Relaxed structures: LaYbS3

In LaYbS3, a fraction x of the S atoms was replaced by Se. Every composition used one cell of 10 atoms with 6 of these sites, and the atoms and the lattice relaxed.

LaYbS3 (Cmcm), relaxed in r2SCAN (VASP) (doubtful: two programs disagree under PBEsol):
{"group": "Cmcm", "cell": {"a": 3.924, "b": 12.651, "c": 9.55}, "sites": [["La", "4c", 0, 0.254, 0.75], ["S", "4c", 0, 0.0837, 0.25], ["S", "8f", 0, 0.3601, 0.0617], ["Yb", "4a", 0, 0, 0]]}

LaYbS3 (Cmcm), relaxed in PBEsol (VASP) (doubtful: two programs disagree under PBEsol):
{"group": "Cmcm", "cell": {"a": 3.882, "b": 12.469, "c": 9.45}, "sites": [["La", "4c", 0, 0.2535, 0.75], ["S", "4c", 0, 0.0837, 0.25], ["S", "8f", 0, 0.3587, 0.0616], ["Yb", "4a", 0, 0, 0]]}

LaYbS3 (Cmcm), relaxed in SOGGA (VASP):
{"group": "Cmcm", "cell": {"a": 3.868, "b": 12.396, "c": 9.425}, "sites": [["La", "4c", 0, 0.2534, 0.75], ["S", "4c", 0, 0.0832, 0.25], ["S", "8f", 0, 0.3581, 0.0614], ["Yb", "4a", 0, 0, 0]]}

LaYbSeS2 (Cmc21), relaxed in PBEsol (VASP):
{"group": "Cmc2_1", "cell": {"a": 3.953, "b": 12.702, "c": 9.487}, "sites": [["La", "4a", 0, 0.2587, 0.7473], ["S", "4a", 0, 0.0831, 0.2494], ["S", "4a", 0, 0.3573, 0.062], ["Se", "4a", 0, 0.3587, 0.4386], ["Yb", "4a", 0, 0.0074, 0.5028]]}

LaYbSe2S (Cmc21), relaxed in SOGGA (VASP):
{"group": "Cmc2_1", "cell": {"a": 3.936, "b": 12.582, "c": 9.934}, "sites": [["La", "4a", 0, 0.246, 0.7435], ["S", "4a", 0, 0.3601, 0.0657], ["Se", "4a", 0, 0.0819, 0.249], ["Se", "4a", 0, 0.3553, 0.4404], ["Yb", "4a", 0, 0.0059, 0.5014]]}

La2Yb2Se5S (Cm), relaxed in PBEsol (VASP):
{"group": "Cm", "cell": {"a": 12.832, "b": 3.99, "c": 9.916, "beta": 90.02}, "sites": [["La", "2a", 0.2487, 0, 0.742], ["La", "2a", 0.2498, 0.5, 0.2532], ["S", "2a", 0.1396, 0.5, 0.5629], ["Se", "2a", 0.0823, 0, 0.2501], ["Se", "2a", 0.1435, 0.5, 0.9363], ["Se", "2a", 0.356, 0, 0.0621], ["Se", "2a", 0.3578, 0, 0.4423], ["Se", "2a", 0.4164, 0.5, 0.7491], ["Yb", "2a", 0.0062, 0, 0.5029], ["Yb", "2a", 0.4997, 0.5, 0.9991]]}

LaYbSe3 (Cmcm), relaxed in r2SCAN (VASP) (doubtful: two programs disagree under PBEsol):
{"group": "Cmcm", "cell": {"a": 4.076, "b": 13.17, "c": 10.001}, "sites": [["La", "4c", 0, 0.2528, 0.75], ["Se", "4c", 0, 0.0835, 0.25], ["Se", "8f", 0, 0.3587, 0.0612], ["Yb", "4a", 0, 0, 0]]}

LaYbSe3 (Cmcm), relaxed in PBEsol (VASP) (doubtful: two programs disagree under PBEsol):
{"group": "Cmcm", "cell": {"a": 4.031, "b": 12.957, "c": 9.907}, "sites": [["La", "4c", 0, 0.2522, 0.75], ["Se", "4c", 0, 0.083, 0.25], ["Se", "8f", 0, 0.357, 0.0609], ["Yb", "4a", 0, 0, 0]]}

LaYbSe3 (Cmcm), relaxed in SOGGA (VASP):
{"group": "Cmcm", "cell": {"a": 4.016, "b": 12.871, "c": 9.883}, "sites": [["La", "4c", 0, 0.2521, 0.75], ["Se", "4c", 0, 0.0824, 0.25], ["Se", "8f", 0, 0.3563, 0.0606], ["Yb", "4a", 0, 0, 0]]}
